La2CrIr3P4 (P-4m2)

The starting structure is a calculated one from the Alexandria database (agm004537266).

VASP relaxed the cell in r2SCAN, with PBE PAW potentials (P, Cr, La, Ir), a 500 eV cutoff, Gaussian smearing of 0.1 eV. That geometry also served for the hybrid HSE06 (VASP) and LDA+SOC (VASP). A copy was also relaxed with PBEsol (Quantum ESPRESSO).

Computing times, on virtual CPUs of a shared Intel Xeon server
Method | k-points | One run
r2SCAN (VASP) | 7×7×3 | not given
r2SCAN (GPAW) | 7×7×3 | 7.1 min on 8 CPUs
PBEsol (Quantum ESPRESSO) | 7×7×3 | not given
LDA+SOC (VASP) | 7×7×3 | not given
rMGGAC (VASP) | 7×7×3 | not given
LAK (VASP) | 7×7×3 | not given
HSE06 (VASP) | 8×8×4 | not given
PBEsol+DMFT (w2dynamics) | 8×8×4 | not given
One run is the wall time to compute the 10-atom cell from scratch, at fixed geometry with those k-points, plus any analysis of its bands, orbitals and charges, which differs between methods. HSE06 (VASP) takes its exact exchange from every second k-point along each axis. DMFT's k-points and times are for primitive cells, which can have fewer atoms, and one run covers its bands and all the iterations of its loop.

r2SCAN tends to overstate a metal's moments. The formation energy's elemental references include orthorhombic P. HSE06 tends to make a metal's bands too wide and its moments too large, so a GGA is often nearer to measurement. The density of states is a broadened average over interpolated bands, and can be 20% or more from the value at the Fermi level itself. The spins were started parallel, and another order may lie lower.

The crystal is tetragonal (P-4m2). Its primitive cell in fractional coordinates:
a, b, c = 4.215, 4.215, 9.708 Å; α, β, γ = 90°, 90°, 90°
P 0.5 0.5 0.5
P 0 0 0.5
P 0 0.5 0.8634
P 0.5 0 0.1366
Cr 0 0 0
La 0 0.5 0.2596
La 0.5 0 0.7404
Ir 0.5 0.5 0
Ir 0 0.5 0.6093
Ir 0.5 0 0.3907

At 0 K, the machine-learned potential MACE-MPA-0 finds no imaginary vibration in a supercell of 40 atoms.

Formation energy (eV/atom): r2SCAN gives −1.123, PBEsol gives −1.036
Spin moment per atom (μB): r2SCAN gives 0.29, HSE06 gives 0.32, PBEsol gives 0.25, LDA+SOC gives 0.24
Volume per atom (Å³): r2SCAN gives 17.25, PBEsol gives 16.67
Density of states at E_F (states/eV per atom): r2SCAN gives 0.34, HSE06 gives 0.24, PBEsol gives 0.39, LDA+SOC gives 0.44

It has no band gap in r2SCAN. It has none in HSE06 either. Dynamical mean-field theory (PBEsol+DMFT in w2dynamics; U = 4.5 eV and J = 0.7 eV on Cr d; a static U of 2 eV on P p; no 4f states) describes the paramagnet at 600 K. Such results depend on U and J, and some true Mott insulators stay metals. The paramagnet is a bad metal, in which d electrons of Cr scatter too strongly to form quasiparticles, so it has no mass enhancement. It has unscreened d moments of up to 2.7 μB.